Tetragonal HfWSe5 from first principles

This crystal was derived from HfWO5 (I4mm; itself made from Ta2O5 by substitution) by replacing O by Se.

PBE: plane-wave DFT (VASP), gave the structure
PET-MAD-S 1.6: machine-learned potential, relaxed for itself

Computing times, on virtual CPUs of a shared server
Method | k-points | One run
PBE (VASP) | 8×8×8 | 5.6 min on 2 CPUs
PET-MAD-S 1.6 | n/a | under 1 s on 1 CPU
One run is the wall time to compute the 7-atom cell from scratch, at fixed geometry with those k-points, plus any analysis of its bands, orbitals and charges, which differs between methods.

A machine-learned potential finds that this structure, once disturbed, distorts and gains at least 173 meV per atom. The density of states is a broadened average over interpolated bands, and can be 20% or more from the value at the Fermi level itself.

Property | Method and value
Formation energy (eV/atom) | PBE gives −0.236
Volume per atom (Å³) | PBE gives 40.67, PET-MAD-S 1.6 gives 39.56
Density of states at E_F (states/eV per atom) | PBE gives 0.59

It has no band gap in PBE, and the states at the Fermi level are mainly W d and Se p.

At 0 K, PET-MAD-S 1.6 finds it unstable, with imaginary vibration at the zone centre (down to 45i cm⁻¹).

The crystal is tetragonal (I4mm). Its primitive cell in fractional coordinates:
a, b, c = 7.769, 7.769, 7.769 Å; α, β, γ = 127.74°, 127.74°, 77.05°
Se 0.0074 0.0074 0
Se 0.4923 0.0021 0
Se 0.0021 0.4923 0
Se 0.0021 0.0021 0.5098
Se 0.4923 0.4923 0.4902
Hf 0.8028 0.8028 0
W 0.2008 0.2008 0